NiO2F (C2221)

The starting structure is a calculated one from the Alexandria database (agm002169645).

Method
We optimised the atoms and lattice with plane-wave PBEsol in our DFT code, keeping the symmetry. We then ran the hybrid HSE06 (our DFT code) on the result. For comparison we relaxed it with the machine-learned potential SevenNet-0.

Computing times, on virtual CPUs of a shared AMD EPYC server
Method | k-points | One run
PBEsol (our DFT code) | 9×9×8 | 46 s on 1 CPU
MS-PBEl (VASP) | 9×9×8 | not given
r2SCAN (our DFT code) | 9×9×8 | 40 s on 1 CPU
r2SCAN+SOC (VASP) | 9×9×8 | not given
HSE06 (our DFT code) | 9×9×8 | 86 s on 6 CPUs
SevenNet-0 | n/a | under 1 s on 1 CPU
PBEsol+DMFT (w2dynamics) | 10×10×8 | not given
One run is the wall time to compute the 8-atom cell from scratch, at fixed geometry with those k-points, plus any analysis of its bands, orbitals and charges, which differs between methods. DMFT's k-points and times are for primitive cells, which can have fewer atoms, and one run covers its bands and all the iterations of its loop.

The properties listed below are for a state with no moment on Ni. Bulk NiO2F was computed without spin, since parallel spins gain little or nothing in it. At its relaxed geometry under PBEsol, an antiparallel start keeps its moments and ends about 5 meV per magnetic atom lower, which may be the k-mesh's error, so whether it is magnetic is left open. HSE06 tends to make a metal's bands too wide and its moments too large, so a GGA is often nearer to measurement. The density of states is a broadened average over interpolated bands, and can be 20% or more from the value at the Fermi level itself. A review of the runs doubts the band gap, density of states and formation energy from HSE06 (our DFT code), MS-PBEl (VASP), r2SCAN (our DFT code) and r2SCAN+SOC (VASP), as a missing or small moment may come from starting with too little spin, or none.

Properties
Property | Method and value
Formation energy (eV/atom) | PBEsol gives −0.762
Volume per atom (Å³) | PBEsol gives 9.36, SevenNet-0 gives 11.17
Bulk modulus (GPa) | PBEsol gives 100
Density of states at E_F (states/eV per atom) | PBEsol gives 0.56, HSE06 gives 0.33
Shear modulus (GPa) | PBEsol gives 45
Debye temperature from elasticity (K) | PBEsol gives 480

It has no band gap in PBEsol, and the states at the Fermi level are mainly Ni d and O p. It has none in HSE06 either. Dynamical mean-field theory (PBEsol+DMFT in w2dynamics; U = 8.9 eV and J = 0.93 eV on Ni d; a static U of 12 eV on F p and 8 eV on O p) describes the paramagnet at 600 K. Such results depend on U and J, and some true Mott insulators stay metals. The paramagnet is a metal whose quasiparticles are damped, so its mass enhancement is rough. It has a mass enhancement of 6.1 and unscreened d moments of up to 1.1 μB.

Stability
At 0 K, PBEsol finds no imaginary vibration at the zone centre, though SevenNet-0 finds it unstable, with imaginary vibration at the zone centre (down to 70i cm⁻¹).

Structure
The crystal is orthorhombic (C2221). Its primitive cell in JSON:
{"lattice_angstrom": [[2.6154, -3.0577, 0.0], [2.6154, 3.0577, 0.0], [0.0, 0.0, 4.6813]], "species": ["O", "O", "O", "O", "F", "F", "Ni", "Ni"], "fractional": [[0.7572, 0.5433, 0.481], [0.2428, 0.4567, 0.981], [0.5433, 0.7572, 0.519], [0.4567, 0.2428, 0.019], [0.1392, 0.1392, 0.5], [0.8608, 0.8608, 0.0], [0.7909, 0.2091, 0.75], [0.2091, 0.7909, 0.25]]}